Relaxed structures: Cd3HgZn4S8

In Cd3HgZn4S8, one Cd atom in 6 (site 3 of 3) was replaced by Al or In. All runs used one cell of 32 atoms, in which the atoms and the lattice relaxed.

Cd3HgZn4S8 (Pm), relaxed in r2SCAN:
{"group": "Pm", "cell": {"a": 6.915, "b": 3.967, "c": 13.276, "beta": 99.96}, "sites": [["Cd", "1a", 0.247, 0, 0.7446], ["Cd", "1a", 0.7592, 0, 0.2548], ["Cd", "1b", 0.5, 0.5, 0.0036], ["Hg", "1b", 0.7536, 0.5, 0.755], ["S", "1a", 0.0812, 0, 0.188], ["S", "1a", 0.294, 0, 0.9366], ["S", "1a", 0.5561, 0, 0.6717], ["S", "1a", 0.8141, 0, 0.447], ["S", "1b", 0.0567, 0.5, 0.6712], ["S", "1b", 0.3071, 0.5, 0.4343], ["S", "1b", 0.5469, 0.5, 0.1951], ["S", "1b", 0.8351, 0.5, 0.9498], ["Zn", "1a", 0.0089, 0, 0.0076], ["Zn", "1a", 0.4936, 0, 0.4925], ["Zn", "1b", 0.2487, 0.5, 0.2537], ["Zn", "1b", 0.9977, 0.5, 0.4947]]}

Cd3HgZn4S8 (Pm), relaxed in PBEsol:
{"group": "Pm", "cell": {"a": 6.862, "b": 3.939, "c": 13.167, "beta": 99.98}, "sites": [["Cd", "1a", 0.2473, 0, 0.745], ["Cd", "1a", 0.7588, 0, 0.2548], ["Cd", "1b", 0.5005, 0.5, 0.0035], ["Hg", "1b", 0.7535, 0.5, 0.7543], ["S", "1a", 0.0805, 0, 0.1881], ["S", "1a", 0.2945, 0, 0.9368], ["S", "1a", 0.5564, 0, 0.6721], ["S", "1a", 0.8143, 0, 0.4472], ["S", "1b", 0.0573, 0.5, 0.6716], ["S", "1b", 0.3075, 0.5, 0.4345], ["S", "1b", 0.5472, 0.5, 0.1951], ["S", "1b", 0.8344, 0.5, 0.9491], ["Zn", "1a", 0.0079, 0, 0.0073], ["Zn", "1a", 0.4935, 0, 0.4925], ["Zn", "1b", 0.2481, 0.5, 0.2535], ["Zn", "1b", 0.9982, 0.5, 0.4945]]}

Cd3HgZn4S8 (Pm), relaxed in r2SCAN+D3(BJ)+SOC:
{"group": "Pm", "cell": {"a": 6.876, "b": 3.942, "c": 13.202, "beta": 99.99}, "sites": [["Cd", "1a", 0.5004, 0, 0.0036], ["Cd", "1b", 0.2475, 0.5, 0.7445], ["Cd", "1b", 0.7597, 0.5, 0.2547], ["Hg", "1a", 0.7538, 0, 0.7553], ["S", "1a", 0.0559, 0, 0.6713], ["S", "1a", 0.3069, 0, 0.4346], ["S", "1a", 0.5466, 0, 0.1952], ["S", "1a", 0.835, 0, 0.9493], ["S", "1b", 0.0813, 0.5, 0.1879], ["S", "1b", 0.294, 0.5, 0.9365], ["S", "1b", 0.5573, 0.5, 0.6719], ["S", "1b", 0.8138, 0.5, 0.4471], ["Zn", "1a", 0.2483, 0, 0.2539], ["Zn", "1a", 0.9974, 0, 0.4945], ["Zn", "1b", 0.0087, 0.5, 0.0074], ["Zn", "1b", 0.4935, 0.5, 0.4924]]}

Cd3HgZn4S8 (Pm), relaxed in HSE06:
{"group": "Pm", "cell": {"a": 6.94, "b": 3.989, "c": 13.31, "beta": 99.99}, "sites": [["Cd", "1a", 0.2469, 0, 0.7449], ["Cd", "1a", 0.7579, 0, 0.2546], ["Cd", "1b", 0.4997, 0.5, 0.0033], ["Hg", "1b", 0.753, 0.5, 0.7532], ["S", "1a", 0.0794, 0, 0.188], ["S", "1a", 0.2955, 0, 0.9369], ["S", "1a", 0.557, 0, 0.6735], ["S", "1a", 0.8147, 0, 0.4467], ["S", "1b", 0.0575, 0.5, 0.6728], ["S", "1b", 0.3081, 0.5, 0.4348], ["S", "1b", 0.5482, 0.5, 0.1947], ["S", "1b", 0.8327, 0.5, 0.948], ["Zn", "1a", 0.0075, 0, 0.0066], ["Zn", "1a", 0.4945, 0, 0.4933], ["Zn", "1b", 0.2488, 0.5, 0.2533], ["Zn", "1b", 0.9984, 0.5, 0.4953]]}

Al substituting for Cd (site 3 of 3) in Cd3HgZn4S8 (Pm), 1 in 6, relaxed in r2SCAN:
32
Lattice="0 -7.8881 0 6.9006 -3.944 0.0518 -2.2022 3.944 13.0548" pbc="T T T"
Cd 3.445 -9.842 0.029
Cd 3.445 -5.935 0.029
S 0.979 -5.93 0.572
S 0.979 -1.958 0.572
S 4.709 -3.944 0.88
S 4.711 -7.888 1.159
Hg 1.275 -5.917 3.128
Hg 1.275 -1.971 3.128
Cd 4.63 -3.944 3.392
Al 4.679 -7.888 3.477
S 5.738 -9.722 4.266
S 2.58 -7.888 4.292
S 5.738 -6.054 4.266
S 2.343 -3.944 4.364
Zn 5.788 -9.829 6.625
Zn 5.788 -5.947 6.625
Zn 2.441 -7.888 6.657
Zn 2.389 -3.944 6.678
S 0.071 0 7.142
S 0.062 -3.944 7.243
S 3.538 -5.91 7.436
S 3.538 -1.978 7.436
Cd -0.006 0 9.708
Zn 3.514 -5.908 9.786
Cd -0.003 -3.944 9.763
Zn 3.514 -1.98 9.786
S 4.505 -7.888 10.606
S 1.328 -5.917 10.567
S 1.328 -1.971 10.567
S 4.506 -3.944 10.656
Zn 4.612 0 12.944
Zn 4.636 -3.944 13.025

Al substituting for Cd (site 3 of 3) in Cd3HgZn4S8 (Pm), 1 in 6, relaxed in PBEsol:
32
Lattice="0 -7.8409 0 6.8485 -3.9205 0.036 -2.2148 3.9205 12.954" pbc="T T T"
S 0.986 -5.893 0.602
S 0.986 -1.948 0.602
S 4.679 -3.92 0.851
S 4.678 -7.841 1.105
Hg 1.228 -5.873 3.125
Hg 1.228 -1.968 3.125
Cd 4.58 -3.92 3.335
Al 4.618 -7.841 3.417
S 5.681 -9.675 4.217
S 2.509 -7.841 4.232
S 5.681 -6.007 4.217
S 2.314 -3.92 4.311
Zn 5.725 -9.773 6.567
Zn 2.396 -7.841 6.596
Zn 5.725 -5.908 6.567
Zn 2.355 -3.92 6.622
S 0.051 0 7.085
S 0.046 -3.92 7.177
S 3.491 -5.876 7.362
S 3.491 -1.964 7.362
Cd -0.019 0 9.629
Zn 3.478 -5.873 9.703
Cd -0.014 -3.92 9.678
Zn 3.478 -1.967 9.703
S 4.466 -7.841 10.518
S 1.3 -5.882 10.473
S 1.3 -1.959 10.473
S 4.465 -3.92 10.563
Zn 4.569 0 12.843
Zn 4.584 -3.92 12.914
Cd 1.206 -5.864 12.966
Cd 1.206 -1.977 12.966

Al substituting for Cd (site 3 of 3) in Cd3HgZn4S8 (Pm), 1 in 6, relaxed in r2SCAN+D3(BJ)+SOC:
32
Lattice="0 -7.8415 0 6.8596 -3.9207 0.0503 -2.1915 3.9207 12.9839" pbc="T T T"
Cd 3.424 -9.781 0.029
Cd 3.424 -5.902 0.029
S 0.974 -5.895 0.576
S 0.974 -1.946 0.576
S 4.681 -3.921 0.876
S 4.685 -7.841 1.151
Hg 1.266 -5.889 3.11
Hg 1.266 -1.952 3.11
Cd 4.601 -3.921 3.373
Al 4.653 -7.841 3.456
S 5.713 -9.667 4.241
S 5.713 -6.016 4.241
S 2.558 -7.841 4.266
S 2.318 -3.921 4.331
Zn 5.754 -9.771 6.589
Zn 2.423 -7.841 6.623
Zn 5.754 -5.912 6.589
Zn 2.372 -3.921 6.638
S 0.071 0 7.101
S 0.062 -3.921 7.203
S 3.517 -5.874 7.391
S 3.517 -1.968 7.391
Zn 3.493 -5.872 9.73
Cd -0.008 -3.921 9.711
Zn 3.493 -1.969 9.73
Cd -0.012 0 9.654
S 4.474 -7.841 10.549
S 1.318 -5.883 10.508
S 1.318 -1.959 10.508
S 4.476 -3.921 10.6
Zn 4.585 0 12.876
Zn 4.604 -3.921 12.956

Al substituting for Cd (site 3 of 3) in Cd3HgZn4S8 (Pm), 1 in 6, relaxed in HSE06:
32
Lattice="0 -7.9464 0 6.9396 -3.9732 0.0311 -2.2539 3.9732 13.0513" pbc="T T T"
Cd 3.474 -9.916 0.016
Cd 3.474 -5.977 0.016
S 1.018 -5.972 0.635
S 1.018 -1.975 0.635
S 4.742 -3.973 0.844
S 4.742 -7.946 1.122
Hg 1.215 -5.972 3.187
Hg 1.215 -1.975 3.187
Cd 4.63 -3.973 3.348
Al 4.683 -7.946 3.429
S 5.725 -9.792 4.221
S 2.571 -7.946 4.229
S 5.725 -6.101 4.221
S 2.327 -3.973 4.294
Zn 5.795 -9.903 6.606
Zn 2.427 -7.946 6.633
Zn 5.795 -5.99 6.606
Zn 2.372 -3.973 6.641
S 0.046 0 7.126
S 0.038 -3.973 7.225
S 3.529 -5.952 7.406
S 3.529 -1.994 7.406
Cd -0.018 0 9.697
Zn 3.513 -5.953 9.782
Cd -0.011 -3.973 9.75
Zn 3.513 -1.993 9.782
S 4.532 -7.946 10.595
S 1.305 -5.961 10.551
S 4.528 -3.973 10.643
S 1.305 -1.986 10.551
Zn 4.655 -3.973 13.026
Zn 4.633 0 12.952

In substituting for Cd (site 3 of 3) in Cd3HgZn4S8 (Pm), 1 in 6, relaxed in r2SCAN:
32
Lattice="0 -7.936 0 6.9215 -3.968 0.0278 -2.2546 3.968 13.1753" pbc="T T T"
S 0.993 -5.957 0.59
S 0.993 -1.979 0.59
S 4.726 -7.936 0.935
S 4.726 -3.968 0.865
Hg 1.264 -5.917 3.138
Hg 1.264 -2.019 3.138
Cd 4.631 -3.968 3.386
In 4.646 -7.936 3.46
S 5.825 -9.908 4.359
S 2.359 -7.936 4.387
S 5.825 -5.965 4.359
S 2.351 -3.968 4.396
Zn 2.366 -3.968 6.731
Zn -1.135 -1.993 6.682
Zn -1.135 1.993 6.682
Zn 2.38 0 6.754
S 0.033 -3.968 7.309
S 0.033 0 7.283
S 3.518 -5.949 7.494
S 3.518 -1.987 7.494
Cd -0.03 -3.968 9.835
Cd -0.032 0 9.822
Zn 3.503 -5.951 9.855
Zn 3.503 -1.985 9.855
S 1.306 -5.951 10.624
S 1.306 -1.985 10.624
S 4.5 -7.936 10.699
S 4.497 -3.968 10.711
Zn 4.619 -3.968 13.07
Cd 1.195 -1.975 13.135
Zn 4.592 0 13.055
Cd 1.195 1.975 13.135

In substituting for Cd (site 3 of 3) in Cd3HgZn4S8 (Pm), 1 in 6, relaxed in PBEsol:
32
Lattice="0 -7.8839 0 6.8721 -3.942 0.0157 -2.2611 3.942 13.063" pbc="T T T"
S 1.001 -5.917 0.616
S 1.001 -1.967 0.616
S 4.697 -3.942 0.842
S 4.698 -7.884 0.881
Hg 1.217 -5.88 3.136
Hg 1.217 -2.004 3.136
Cd 4.584 -3.942 3.334
In 4.594 -7.884 3.394
S 5.767 -9.85 4.31
S 2.309 -7.884 4.33
S 5.767 -5.917 4.31
S 2.32 -3.942 4.336
Zn -1.144 -1.979 6.632
Zn -1.144 1.979 6.632
Zn 2.335 -3.942 6.665
Zn 2.346 0 6.688
S 0.02 -3.942 7.239
S 0.019 0 7.215
S 3.476 -5.911 7.416
S 3.476 -1.973 7.416
Cd -0.038 -3.942 9.747
Cd -0.04 0 9.732
Zn 3.472 -5.913 9.765
Zn 3.472 -1.971 9.765
S 1.283 -5.913 10.524
S 1.283 -1.971 10.524
S 4.466 -7.884 10.604
S 4.463 -3.942 10.609
Zn 4.555 0 12.946
Zn 4.582 -3.942 12.953
Cd 1.165 -1.96 13.013
Cd 1.165 1.96 13.013

In substituting for Cd (site 3 of 3) in Cd3HgZn4S8 (Pm), 1 in 6, relaxed in r2SCAN+D3(BJ)+SOC:
32
Lattice="0 -7.8882 0 6.8789 -3.9441 0.0278 -2.2405 3.9441 13.102" pbc="T T T"
S 0.985 -5.921 0.593
S 0.985 -1.967 0.593
S 4.696 -7.888 0.928
S 4.695 -3.944 0.862
Hg 1.262 -5.883 3.118
Hg 1.262 -2.005 3.118
In 4.618 -7.888 3.439
Cd 4.603 -3.944 3.367
S 5.8 -9.849 4.333
S 5.8 -5.927 4.333
S 2.337 -7.888 4.362
S 2.331 -3.944 4.369
Zn -1.126 -1.98 6.644
Zn -1.126 1.98 6.644
Zn 2.352 -3.944 6.695
Zn 2.365 0 6.719
S 0.035 0 7.242
S 0.034 -3.944 7.267
S 3.498 -5.913 7.449
S 3.498 -1.975 7.449
Zn 3.484 -5.915 9.798
Cd -0.034 -3.944 9.782
Zn 3.484 -1.973 9.798
Cd -0.036 0 9.768
S 4.469 -7.888 10.642
S 1.298 -5.916 10.565
S 1.298 -1.973 10.565
S 4.467 -3.944 10.653
Zn 4.591 -3.944 13
Zn 4.563 0 12.985
Cd 1.184 -1.964 13.063
Cd 1.184 1.964 13.063
